Relaxed structures: EuPd2

In EuPd2, every Eu atom was replaced by Ca, Sr or Ba. Each began in the structure of EuPd2, and the atoms and the lattice relaxed within its symmetry.

EuPd2 (Fd-3m), spin-polarized, relaxed in r2SCAN+rVV10 (VASP):
{"group": "Fd-3m", "origin": 2, "cell": {"a": 7.721}, "sites": [["Eu", "8a", 0.125, 0.125, 0.125], ["Pd", "16d", 0, 0, 0.5]]}

CaPd2 (Fd-3m), relaxed in r2SCAN+rVV10 (VASP):
{"group": "Fd-3m", "origin": 2, "cell": {"a": 7.65}, "sites": [["Ca", "8a", 0.125, 0.125, 0.125], ["Pd", "16d", 0, 0, 0.5]]}

SrPd2 (Fd-3m), relaxed in r2SCAN+rVV10 (VASP):
{"group": "Fd-3m", "origin": 2, "cell": {"a": 7.831}, "sites": [["Pd", "16d", 0, 0, 0.5], ["Sr", "8a", 0.125, 0.125, 0.125]]}

BaPd2 (Fd-3m), relaxed in r2SCAN+rVV10 (VASP):
{"group": "Fd-3m", "origin": 2, "cell": {"a": 7.971}, "sites": [["Ba", "8a", 0.125, 0.125, 0.125], ["Pd", "16d", 0, 0, 0.5]]}

CaPd2 (Fd-3m), held on the lattice of EuPd2, relaxed in PBEsol (VASP):
{"group": "Fd-3m", "origin": 2, "cell": {"a": 7.664}, "sites": [["Ca", "8a", 0.125, 0.125, 0.125], ["Pd", "16d", 0, 0, 0.5]]}

CaPd2 (Fd-3m), held on the lattice of EuPd2, relaxed in r2SCAN+rVV10 (VASP):
{"group": "Fd-3m", "origin": 2, "cell": {"a": 7.721}, "sites": [["Ca", "8a", 0.125, 0.125, 0.125], ["Pd", "16d", 0, 0, 0.5]]}
